Relaxed structures: NiTe

The outermost plane of Te on both faces of a (10-10) film of NiTe was replaced by S or Se. The film has 12 atoms in its cell. They relaxed, at the in-plane lattice that an earlier step gave it.

A (10-10) film of NiTe, about 10 Å thick, relaxed in PBEsol (GPAW):
12
Lattice="3.9633 0 0 0 5.1747 0 0 0 22.1689" pbc="T T F"
Te 0 1.294 6.589
Ni 1.982 0.035 7.769
Ni 1.982 2.552 7.769
Te 0 3.881 8.704
Te 1.982 1.294 10.011
Ni 0 0 11.084
Ni 0 2.587 11.084
Te 1.982 3.881 12.158
Te 0 1.294 13.465
Ni 1.982 2.623 14.4
Ni 1.982 5.139 14.4
Te 0 3.881 15.58

A (10-10) film of NiTe, about 10 Å thick, with S for the outermost Te, relaxed in PBEsol (GPAW):
12
Lattice="3.9633 0 0 0 5.1747 0 0 0 21.9922" pbc="T T F"
S 0 1.294 6.904
Ni 1.982 0.075 7.693
Ni 1.982 2.513 7.693
Te 0 3.881 8.602
Te 1.982 1.294 9.937
Ni 0 0 10.996
Ni 0 2.587 10.996
Te 1.982 3.881 12.056
Te 0 1.294 13.39
Ni 1.982 2.662 14.299
Ni 1.982 5.1 14.299
S 0 3.881 15.088

A (10-10) film of NiTe, about 10 Å thick, with Se for the outermost Te, relaxed in PBEsol (GPAW):
12
Lattice="3.9633 0 0 0 5.1747 0 0 0 21.9922" pbc="T T F"
Se 0 1.294 6.719
Ni 1.982 0.054 7.693
Ni 1.982 2.534 7.693
Te 0 3.881 8.612
Te 1.982 1.294 9.93
Ni 0 0 10.996
Ni 0 2.587 10.996
Te 1.982 3.881 12.062
Te 0 1.294 13.38
Ni 1.982 2.641 14.299
Ni 1.982 5.121 14.299
Se 0 3.881 15.273
